Crystal record: Zn3GeTe2F6 (C2)

The starting structure is a calculated one from the Alexandria database (agm002363161).

Our DFT code relaxed the cell in r2SCAN, with our DFT code's soft PAW datasets, plane waves to 500 eV, Gaussian smearing of 0.02 eV. A copy was also relaxed with PBEsol (our DFT code), the machine-learned potential SevenNet-0 and vdW-DF3-opt2 (Quantum ESPRESSO).

Computing times, on virtual CPUs of a shared AMD EPYC server
Method | k-points | One run
r2SCAN (our DFT code) | 4×4×6 | 83 s on 1 CPU
r2SCAN (VASP) | 4×4×6 | not given
PBEsol (our DFT code) | 4×4×6 | 54 s on 1 CPU
vdW-DF3-opt2 (Quantum ESPRESSO) | 4×4×6 | not given
r2SCAN+D3(BJ) (our DFT code) | 4×4×6 | 60 s on 1 CPU
HSE06 (our DFT code) | 2×2×3 | 58 s on 1 CPU
Hartree-Fock (our DFT code) | 2×2×3 | 94 s on 1 CPU
Hartree-Fock (VASP) | 2×2×3 | not given
SevenNet-0 | n/a | under 1 s on 1 CPU
One run is the wall time to compute the 12-atom cell from scratch, at fixed geometry with those k-points, plus any analysis of its bands, orbitals and charges, which differs between methods. Semilocal runs correct the energies, forces and stresses of HSE06 (our DFT code) and Hartree-Fock (our DFT code) for a coarse k-mesh, and a single run's time leaves them out.

vdW-DF3-opt2 is a nonlocal van der Waals functional of the third generation, whose exchange and kernel were fitted together to molecular dimers.

The crystal is monoclinic (C2). Its primitive cell in extended XYZ format, in Å:
12
Lattice="6.4256 -3.5153 0.0749 6.4256 3.5153 0.0749 -0.4174 0 4.5142" pbc="T T T"
F 6.902 2.13 3.4
F 5.532 2.13 1.264
F 6.904 -0.481 3.403
F 5.53 -0.481 1.261
F 7.728 0.847 1.408
F 4.706 0.847 3.256
Zn 6.426 3.481 0.075
Zn 8.826 -1.325 3.45
Zn 3.607 -1.325 1.214
Ge 6.217 0.802 2.332
Te 2.186 0.851 1.044
Te 10.247 0.851 3.62

Ge has 6 F at 1.77 to 1.84 Å.

At 0 K, PBEsol finds no imaginary vibration at the zone centre.

Method | Formation energy (eV/atom) | Bulk modulus (GPa) | Shear modulus (GPa)
r2SCAN | −1.912 | n/a | n/a
PBEsol | −1.703 | 41 | 20
SevenNet-0 | −1.679 | 35 | 17
vdW-DF3-opt2 | −1.737 | n/a | n/a